Relaxed structures: Fe2Co5

In Fe2Co5, every Co atom was replaced by Mn, Pd or Ir. Each began in the structure of Fe2Co5, and the atoms and the lattice relaxed within its symmetry.

Fe2Pd5 (Immm), held on the lattice of Fe2Co5, spin-polarized, relaxed in PBEsol:
{"group": "Immm", "cell": {"a": 2.471, "b": 3.479, "c": 17.339}, "sites": [["Fe", "4i", 0, 0, 0.1438], ["Pd", "2a", 0, 0, 0], ["Pd", "4i", 0, 0, 0.2866], ["Pd", "4i", 0, 0, 0.4256]]}
